Relaxed structures from a DFT study of Te on S's site in WS2 (P63/mmc)

They can include metastable forms and reference structures, such as a clean host or a free molecule. Learned potentials proposed many of the starting structures, and made any amorphous part.

A periodic cell (S35TeW18), relaxed in r2SCAN+rVV10:
54
Lattice="9.5115 0 0 4.7557 8.2372 0 0 0 12.4942" pbc="T T T"
S 1.587 0.916 1.546
S 4.758 0.913 1.542
S 7.931 0.915 1.546
S 3.176 3.661 1.543
S 6.343 3.66 1.542
S 9.515 3.658 1.545
S 4.759 6.404 1.542
S 7.929 6.406 1.542
S 11.099 6.405 1.542
W 3.171 1.826 3.1
W 6.335 1.826 3.099
W 9.508 1.824 3.106
W 4.754 4.57 3.103
W 7.921 4.571 3.099
W 11.098 4.571 3.099
W 6.339 7.312 3.099
W 9.508 7.315 3.102
W 12.68 7.311 3.099
S 1.598 0.908 4.653
S 4.759 0.914 4.66
S 7.918 0.907 4.653
S 3.176 3.66 4.661
S 6.344 3.66 4.661
S 9.514 3.671 4.652
S 4.76 6.403 4.661
S 7.929 6.404 4.66
S 11.101 6.404 4.66
Te 9.514 1.831 7.449
S 3.194 1.826 7.846
S 6.315 1.824 7.845
S 4.754 4.571 7.843
S 7.909 4.599 7.848
S 11.107 4.595 7.847
S 6.354 7.29 7.847
S 12.666 7.294 7.846
S 9.51 7.317 7.861
W 1.623 0.895 9.393
W 4.761 0.916 9.417
W 7.903 0.899 9.393
W 3.176 3.662 9.403
W 6.342 3.662 9.402
W 9.515 3.703 9.395
W 4.759 6.404 9.402
W 7.932 6.408 9.421
W 11.102 6.408 9.419
S 9.513 1.827 10.896
S 3.167 1.83 10.966
S 6.344 1.831 10.965
S 4.754 4.57 10.96
S 7.917 4.567 10.967
S 11.099 4.568 10.967
S 6.332 7.314 10.967
S 9.512 7.319 10.979
S 12.688 7.316 10.967

A periodic cell (S75TeW38), relaxed in r2SCAN+rVV10:
114
Lattice="-11.0967 -8.2372 0 -12.6819 5.4914 0 -6.341 0 -12.4942" pbc="T T T"
S -15.852 -7.324 -10.934
S -23.78 -4.578 -10.933
S -20.613 -4.575 -10.937
S -17.439 -4.576 -10.934
S -14.265 -4.575 -10.936
S -25.361 -1.833 -10.934
S -22.195 -1.831 -10.931
S -19.025 -1.827 -10.934
S -15.852 -1.827 -10.934
S -12.683 -1.831 -10.931
S -9.515 -1.834 -10.934
S -23.779 0.914 -10.931
S -20.61 0.914 -10.931
S -17.439 0.914 -10.931
S -14.268 0.915 -10.932
S -11.102 0.914 -10.935
S -7.928 0.914 -10.935
S -19.024 3.656 -10.936
S -15.851 3.657 -10.934
W -17.438 -6.407 -9.375
W -14.262 -6.404 -9.377
W -25.364 -3.662 -9.37
W -22.196 -3.66 -9.37
W -19.029 -3.657 -9.377
W -15.847 -3.657 -9.377
W -12.68 -3.66 -9.369
W -23.778 -0.915 -9.369
W -20.609 -0.915 -9.369
W -17.438 -0.916 -9.369
W -14.266 -0.914 -9.369
W -11.097 -0.915 -9.37
W -7.927 -0.922 -9.377
W -22.194 1.829 -9.368
W -19.023 1.828 -9.369
W -15.852 1.829 -9.369
W -12.684 1.831 -9.369
W -9.518 1.833 -9.378
W -17.437 4.569 -9.377
S -15.842 -7.33 -7.827
S -20.611 -4.576 -7.811
S -17.439 -4.563 -7.827
S -14.267 -4.576 -7.81
S -11.098 -4.577 -7.806
S -25.364 -1.831 -7.809
S -22.195 -1.831 -7.806
S -19.025 -1.831 -7.809
S -15.852 -1.831 -7.809
S -12.682 -1.83 -7.807
S -9.513 -1.832 -7.809
S -20.609 0.914 -7.806
S -17.438 0.913 -7.806
S -14.268 0.915 -7.806
S -11.099 0.916 -7.809
S -7.939 0.908 -7.827
S -19.024 3.658 -7.81
S -15.853 3.659 -7.809
S -12.684 3.661 -7.807
Te -17.438 -6.406 -5.019
S -14.233 -6.406 -4.642
S -11.091 -6.407 -4.639
S -22.199 -3.657 -4.64
S -12.676 -3.658 -4.64
S -9.514 -3.665 -4.639
S -19.041 -3.63 -4.642
S -15.835 -3.63 -4.641
S -20.61 -0.91 -4.638
S -17.437 -0.91 -4.636
S -14.264 -0.91 -4.636
S -11.101 -0.916 -4.636
S -7.944 -0.945 -4.642
S -4.74 -0.946 -4.642
S -19.024 1.825 -4.639
S -15.85 1.826 -4.636
S -12.688 1.832 -4.636
S -9.547 1.832 -4.641
S -14.264 4.574 -4.636
W -12.671 -7.324 -3.072
W -20.616 -4.572 -3.081
W -14.261 -4.572 -3.082
W -11.096 -4.578 -3.076
W -7.929 -4.577 -3.075
W -17.438 -4.535 -3.093
W -22.193 -1.829 -3.075
W -19.027 -1.82 -3.072
W -15.848 -1.82 -3.071
W -12.683 -1.83 -3.074
W -9.521 -1.84 -3.072
W -6.343 -1.838 -3.081
W -17.438 0.914 -3.075
W -14.269 0.915 -3.072
W -11.11 0.914 -3.071
W -7.968 0.892 -3.09
W -4.72 0.894 -3.093
W -15.847 3.652 -3.071
W -12.684 3.661 -3.075
S -6.342 1.83 -1.587
S -14.262 -6.404 -1.519
S -11.092 -6.406 -1.512
S -22.193 -3.66 -1.515
S -19.029 -3.657 -1.518
S -15.847 -3.657 -1.518
S -12.682 -3.662 -1.515
S -9.513 -3.665 -1.511
S -6.342 -3.66 -1.514
S -20.611 -0.911 -1.511
S -17.438 -0.911 -1.51
S -14.263 -0.913 -1.509
S -11.1 -0.917 -1.51
S -7.928 -0.923 -1.517
S -4.756 -0.922 -1.518
S -15.853 1.827 -1.509
S -12.686 1.833 -1.509
S -9.519 1.834 -1.517
S -14.265 4.575 -1.51

A periodic cell (S35TeW18), relaxed in HSE06:
54
Lattice="9.5115 0 0 4.7557 8.2372 0 0 0 12.4942" pbc="T T T"
S 1.585 0.915 1.556
S 4.757 0.912 1.552
S 7.929 0.914 1.556
S 3.175 3.66 1.553
S 6.341 3.659 1.552
S 9.514 3.657 1.555
S 4.758 6.402 1.552
S 7.928 6.405 1.552
S 11.097 6.404 1.552
W 3.171 1.826 3.1
W 6.335 1.826 3.099
W 9.508 1.824 3.106
W 4.754 4.57 3.103
W 7.921 4.571 3.099
W 11.098 4.571 3.099
W 6.339 7.312 3.099
W 9.509 7.315 3.102
W 12.68 7.311 3.099
S 1.597 0.907 4.643
S 4.758 0.913 4.65
S 7.917 0.906 4.643
S 9.513 3.67 4.642
S 7.928 6.403 4.65
S 11.099 6.403 4.65
S 3.175 3.659 4.651
S 6.343 3.659 4.651
S 4.759 6.403 4.651
Te 9.515 1.832 7.459
S 3.195 1.827 7.856
S 6.316 1.825 7.855
S 4.755 4.572 7.854
S 7.91 4.6 7.858
S 11.108 4.596 7.857
S 6.356 7.291 7.857
S 9.511 7.318 7.871
S 12.667 7.295 7.856
W 1.623 0.895 9.393
W 4.761 0.916 9.417
W 7.903 0.899 9.393
W 3.175 3.662 9.403
W 6.342 3.662 9.402
W 9.515 3.703 9.395
W 4.759 6.404 9.402
W 7.932 6.408 9.421
W 11.102 6.408 9.419
S 9.514 1.829 10.886
S 3.168 1.831 10.956
S 6.345 1.832 10.955
S 4.756 4.571 10.95
S 7.919 4.568 10.957
S 11.1 4.569 10.957
S 6.333 7.315 10.957
S 9.513 7.32 10.969
S 12.689 7.317 10.957

A periodic cell (S35TeW18), relaxed in DD-RSH-CAM:
54
Lattice="9.5115 0 0 4.7557 8.2372 0 0 0 12.4942" pbc="T T T"
S 1.586 0.915 1.557
S 4.757 0.912 1.554
S 7.93 0.914 1.557
S 3.175 3.66 1.554
S 6.342 3.66 1.554
S 9.514 3.657 1.556
S 4.758 6.403 1.554
S 7.929 6.405 1.553
S 11.098 6.405 1.554
W 3.172 1.826 3.1
W 6.335 1.826 3.099
W 9.509 1.824 3.106
W 4.755 4.57 3.103
W 7.922 4.572 3.099
W 11.098 4.571 3.099
W 6.339 7.312 3.099
W 9.509 7.315 3.102
W 12.68 7.311 3.099
S 1.597 0.908 4.641
S 4.758 0.913 4.648
S 7.917 0.906 4.641
S 3.175 3.659 4.65
S 6.343 3.659 4.649
S 9.513 3.67 4.641
S 4.759 6.403 4.65
S 7.928 6.404 4.649
S 11.1 6.403 4.648
Te 9.515 1.831 7.461
S 3.195 1.827 7.857
S 6.316 1.825 7.856
S 4.754 4.572 7.855
S 7.91 4.599 7.859
S 11.108 4.596 7.859
S 6.355 7.291 7.858
S 9.511 7.318 7.872
S 12.667 7.295 7.857
W 1.622 0.895 9.393
W 4.761 0.916 9.417
W 7.903 0.899 9.393
W 3.175 3.662 9.403
W 6.342 3.661 9.402
W 9.514 3.702 9.395
W 4.759 6.404 9.402
W 7.931 6.408 9.421
W 11.102 6.408 9.419
S 9.514 1.828 10.885
S 4.755 4.571 10.949
S 3.168 1.83 10.954
S 6.345 1.832 10.953
S 7.918 4.568 10.955
S 11.1 4.568 10.956
S 6.333 7.314 10.955
S 9.512 7.32 10.967
S 12.689 7.317 10.955
